Relaxed structures: Ta2V3Ni

One point defect at a time was put into Ta2V3Ni: V vacancy; Ta-on-Ni antisite; Ta vacancy. The perfect cell has 24 atoms. Its lattice was held, and the atoms relaxed.

A neutral V vacancy in Ta2V3Ni (R-3m), 24-atom cell, relaxed in r2SCAN:
{"group": "C2/m", "cell": {"a": 10.024, "b": 9.804, "c": 7.011, "beta": 91.77}, "sites": [["Ni", "4h", 0, 0.2456, 0.5], ["Ni", "4i", 0.2494, 0, 0.9921], ["Ta", "4i", 0.1256, 0.5, 0.6284], ["Ta", "4i", 0.129, 0, 0.6141], ["Ta", "8j", 0.1327, 0.2499, 0.8682], ["V", "2b", 0, 0.5, 0], ["V", "4f", 0.25, 0.25, 0.5], ["V", "8j", 0.119, 0.1171, 0.2325], ["V", "8j", 0.1224, 0.3686, 0.2534]]}

A neutral V vacancy in Ta2V3Ni (R-3m), 24-atom cell, relaxed in PBEsol:
{"group": "C2/m", "cell": {"a": 9.978, "b": 9.728, "c": 6.968, "beta": 92.04}, "sites": [["Ni", "4h", 0, 0.2458, 0.5], ["Ni", "4i", 0.2491, 0, 0.9922], ["Ta", "4i", 0.1257, 0.5, 0.6284], ["Ta", "4i", 0.1284, 0, 0.6146], ["Ta", "8j", 0.1326, 0.25, 0.8684], ["V", "2b", 0, 0.5, 0], ["V", "4f", 0.25, 0.25, 0.5], ["V", "8j", 0.1183, 0.1175, 0.2325], ["V", "8j", 0.1226, 0.3691, 0.2533]]}

A neutral Ta-on-Ni antisite in Ta2V3Ni (R-3m), 24-atom cell, relaxed in r2SCAN:
{"group": "R-3m", "cell": {"a": 9.804, "c": 12.409}, "sites": [["Ni", "9e", 0, 0.5, 0], ["Ta", "3a", 0, 0, 0], ["Ta", "6c", 0, 0, 0.3706], ["Ta", "18h", 0.0025, 0.5012, 0.374], ["V", "18g", 0, 0.2439, 0.5], ["V", "18h", 0.086, 0.1721, 0.1705]]}

A neutral Ta-on-Ni antisite in Ta2V3Ni (R-3m), 24-atom cell, relaxed in PBEsol:
{"group": "R-3m", "cell": {"a": 9.728, "c": 12.372}, "sites": [["Ni", "9e", 0, 0.5, 0], ["Ta", "3a", 0, 0, 0], ["Ta", "6c", 0, 0, 0.3706], ["Ta", "18h", 0.0028, 0.5014, 0.374], ["V", "18g", 0, 0.2443, 0.5], ["V", "18h", 0.086, 0.1719, 0.1704]]}

A neutral Ta vacancy in Ta2V3Ni (R-3m), 24-atom cell, relaxed in r2SCAN:
{"group": "R3m", "cell": {"a": 9.804, "c": 12.409}, "sites": [["Ni", "3a", 0, 0, 0.0043], ["Ni", "9b", 0.169, 0.338, 0.332], ["Ta", "3a", 0, 0, 0.6328], ["Ta", "9b", 0.1682, 0.3363, 0.7055], ["Ta", "9b", 0.1688, 0.3376, 0.9599], ["V", "9b", 0.0871, 0.1743, 0.168], ["V", "9b", 0.1657, 0.0828, 0.8362], ["V", "18c", 0.0039, 0.2514, 0.4976]]}

A neutral Ta vacancy in Ta2V3Ni (R-3m), 24-atom cell, relaxed in PBEsol:
{"group": "R3m", "cell": {"a": 9.728, "c": 12.372}, "sites": [["Ni", "3a", 0, 0, 0.0032], ["Ni", "9b", 0.1688, 0.3377, 0.3324], ["Ta", "3a", 0, 0, 0.6325], ["Ta", "9b", 0.1683, 0.3366, 0.7053], ["Ta", "9b", 0.169, 0.338, 0.9604], ["V", "9b", 0.0864, 0.1728, 0.1677], ["V", "9b", 0.1661, 0.0831, 0.8359], ["V", "18c", 0.003, 0.251, 0.4978]]}
